Relaxed structures: Y6P5As

Films of Y6P5As with (010) faces were cut to different thicknesses. Each has the bulk's composition, and bare surfaces. Indices refer to the conventional cell of the ordered crystal (C2/m). On the cubic axes of the simpler crystal in which P and As aren't told apart, (010) is of the type {110}. The in-plane lattice was held at the bulk's, and all atoms relaxed.

Y6P5As (C2/m), relaxed in PBEsol:
{"group": "C2/m", "cell": {"a": 6.892, "b": 11.941, "c": 6.89, "beta": 109.5}, "sites": [["As", "2a", 0, 0, 0], ["P", "2d", 0, 0.5, 0.5], ["P", "4g", 0, 0.3333, 0], ["P", "4h", 0, 0.1657, 0.5], ["Y", "4i", 0.2466, 0.5, 0.252], ["Y", "8j", 0.2472, 0.3313, 0.7478]]}

The (010) surface of Y6P5As (C2/m), 6.0 Å film, relaxed in r2SCAN:
12
Lattice="6.99 0.0024 0 -2.3319 6.5896 0 0 0 17.0299" pbc="T T F"
P 0 0 6.458
P 2.329 3.296 6.458
Y 4.642 1.624 6.624
Y 0.016 4.968 6.624
P 3.495 0.001 8.515
Y 1.181 1.637 8.515
As -1.166 3.295 8.515
Y 3.478 4.955 8.515
Y 4.642 1.624 10.405
Y 0.016 4.968 10.405
P 0 0 10.572
P 2.329 3.296 10.572

The (010) surface of Y6P5As (C2/m), 6.0 Å film, relaxed in PBEsol:
12
Lattice="6.8901 0 0 -2.3008 6.497 0 0 0 17.0299" pbc="T T F"
P 0 0 6.474
P 2.295 3.249 6.474
Y 4.573 1.596 6.638
Y 0.017 4.901 6.638
P 3.445 0 8.515
Y 1.165 1.612 8.515
As -1.15 3.249 8.515
Y 3.425 4.885 8.515
Y 4.573 1.596 10.392
Y 0.017 4.901 10.392
P 0 0 10.556
P 2.295 3.249 10.556

The (010) surface of Y6P5As (C2/m), 11.9 Å film, relaxed in r2SCAN:
24
Lattice="6.9903 0.0025 0 -2.3319 6.5894 0 0 0 23.0006" pbc="T T F"
P 0 0 6.438
P 2.329 3.296 6.441
Y 4.643 1.627 6.637
Y 0.015 4.965 6.637
Y 1.182 1.633 8.372
Y 3.476 4.959 8.372
P 3.495 0.001 8.464
As -1.166 3.295 8.472
P 0 0 10.495
P 2.329 3.296 10.486
Y 4.654 1.634 10.586
Y 0.004 4.958 10.586
Y 1.17 1.663 12.414
Y 3.488 4.929 12.414
P 3.495 0.001 12.515
P -1.166 3.295 12.505
As 0 0 14.529
P 2.329 3.296 14.537
Y 4.642 1.664 14.629
Y 0.016 4.927 14.629
Y 1.181 1.67 16.364
Y 3.477 4.922 16.364
P 3.495 0.001 16.56
P -1.166 3.295 16.562

The (010) surface of Y6P5As (C2/m), 11.9 Å film, relaxed in PBEsol:
24
Lattice="6.8901 0 0 -2.3008 6.497 0 0 0 23.0006" pbc="T T F"
P 0 0 6.493
P 2.295 3.249 6.497
Y 4.574 1.599 6.691
Y 0.015 4.898 6.691
Y 1.166 1.608 8.438
Y 3.423 4.89 8.438
P 3.445 0 8.517
As -1.15 3.249 8.519
P 0 0 10.501
P 2.295 3.249 10.489
Y 4.585 1.608 10.594
Y 0.004 4.889 10.594
Y 1.155 1.641 12.407
Y 3.435 4.856 12.407
P 3.445 0 12.512
P -1.15 3.249 12.499
As 0 0 14.482
P 2.295 3.249 14.483
Y 4.574 1.641 14.562
Y 0.016 4.856 14.562
Y 1.166 1.649 16.31
Y 3.423 4.848 16.31
P 3.445 0 16.504
P -1.15 3.249 16.508

The (010) surface of Y6P5As (C2/m), 17.9 Å film, relaxed in r2SCAN:
36
Lattice="6.9903 0.0025 0 -2.3319 6.5894 0 0 0 28.9714" pbc="T T F"
P 0 0 6.385
P 2.329 3.296 6.388
Y 4.643 1.627 6.587
Y 0.015 4.965 6.587
P 3.495 0.001 8.421
Y 1.182 1.633 8.351
As -1.166 3.295 8.427
Y 3.476 4.959 8.351
P 0 0 10.444
P 2.329 3.296 10.437
Y 4.654 1.633 10.523
Y 0.004 4.958 10.523
Y 1.172 1.664 12.433
Y 3.486 4.928 12.433
P 3.495 0.001 12.475
P -1.166 3.295 12.465
As 0 0 14.486
Y 4.638 1.67 14.486
P 2.329 3.296 14.486
Y 0.021 4.921 14.486
P 3.495 0.001 16.497
Y 1.172 1.664 16.539
P -1.166 3.295 16.507
Y 3.486 4.928 16.539
Y 4.654 1.633 18.448
Y 0.004 4.958 18.448
P 0 0 18.527
P 2.329 3.296 18.534
P 3.495 0.001 20.55
As -1.166 3.295 20.544
Y 1.182 1.633 20.62
Y 3.476 4.959 20.62
Y 4.643 1.627 22.384
Y 0.015 4.965 22.384
P 0 0 22.586
P 2.329 3.296 22.583

The (010) surface of Y6P5As (C2/m), 17.9 Å film, relaxed in PBEsol:
36
Lattice="6.8901 0 0 -2.3008 6.497 0 0 0 28.9714" pbc="T T F"
P 0 0 6.472
P 2.295 3.249 6.475
Y 4.574 1.599 6.683
Y 0.016 4.898 6.683
P 3.445 0 8.515
Y 1.166 1.607 8.462
As -1.15 3.249 8.515
Y 3.423 4.89 8.462
P 0 0 10.493
P 2.295 3.249 10.483
Y 4.585 1.607 10.58
Y 0.004 4.89 10.58
P 3.445 0 12.508
Y 1.157 1.642 12.467
P -1.15 3.249 12.494
Y 3.433 4.855 12.467
As 0 0 14.486
Y 4.57 1.647 14.486
P 2.295 3.249 14.486
Y 0.019 4.85 14.486
P 3.445 0 16.463
Y 1.157 1.642 16.505
P -1.15 3.249 16.478
Y 3.433 4.855 16.505
Y 4.585 1.607 18.392
Y 0.004 4.89 18.392
P 0 0 18.479
P 2.295 3.249 18.489
P 3.445 0 20.456
Y 1.166 1.607 20.509
As -1.15 3.249 20.456
Y 3.423 4.89 20.509
Y 4.574 1.599 22.289
Y 0.016 4.898 22.289
P 0 0 22.5
P 2.295 3.249 22.496
